Crystal record: Mg2Sc2Cu (I4/mmm)

Mg2Sc2Cu was built from Mg2Sc2Ir (I4/mmm) by replacing Ir by Cu.

The geometry is from r2SCAN (500 eV cutoff) under symmetry constraints. Values from the hybrid HSE06 follow a separate relaxation.

Computing times, on virtual CPUs of a shared Intel Xeon server
Method | k-points | One run
r2SCAN | 11×11×11 | 88 s on 1 CPU
r2SCAN+SOC | 11×11×11 | 2.3 min on 2 CPUs
HSE06 | 9×9×9 | 57 s on 8 CPUs
HSE12 | 9×9×9 | 57 s on 8 CPUs
One run is the wall time to compute the 5-atom cell from scratch, at fixed geometry with those k-points, plus any analysis of its bands, orbitals and charges, which differs between methods.

The plasma energy is the unscreened one, from the bands' slopes on the Fermi surface, which was sampled on a fine grid of its own, and not on the k-mesh. It is not the plasmon's energy, which is shifted by transitions between bands. Among metals that have been measured, Drude fits to optical data mostly come within 10% of such values for simple and noble metals. They are up to about 40% lower for transition metals and their compounds, and lower still for strongly correlated ones. The mean over directions is a root mean square. The product ρλ of resistivity and mean free path follows from the Fermi surface alone, which was sampled on a fine grid of its own, and not on the k-mesh. It assumes one mean free path λ for all electrons, and gives neither ρ nor λ by itself. The smaller it is, the less resistivity a thin film's or wire's surfaces add. As a guide to real films it is rough: among metals that have been measured, fits to resistivity against thickness match it for some, and are larger for most, at times tenfold. The mean over directions is a harmonic one. HSE06 tends to make a metal's bands too wide and its moments too large, so a GGA is often nearer to measurement.

Tetragonal, I4/mmm (No. 139), with a = 3.280 Å, c = 19.258 Å
Mg 4e (0, 0, 0.1970)
Sc 4e (0, 0, 0.4198)
Cu 2a (0, 0, 0)

At 0 K, PBEsol in a DFT program finds an imaginary vibration in a supercell of 320 atoms, which may only come from too few k-points, though HSE06 finds no imaginary vibration at the zone centre.

Property | r2SCAN | HSE06
Formation energy (eV/atom) | −0.148 | −0.150
Volume per atom (Å³) | 20.72 | 20.89
Drude plasma energy (mean over directions), in eV | 3.67 | n/a
Resistivity times mean free path, ρλ (mean over directions), in 10⁻¹⁶ Ω m² | 17.5 | n/a

It has no band gap in r2SCAN, and the states at the Fermi level are mainly Sc d. It has none in HSE06 or HSE12 either. The machine-learned potential PET-OMat-S has no result, as its relaxation didn't settle in 90 steps.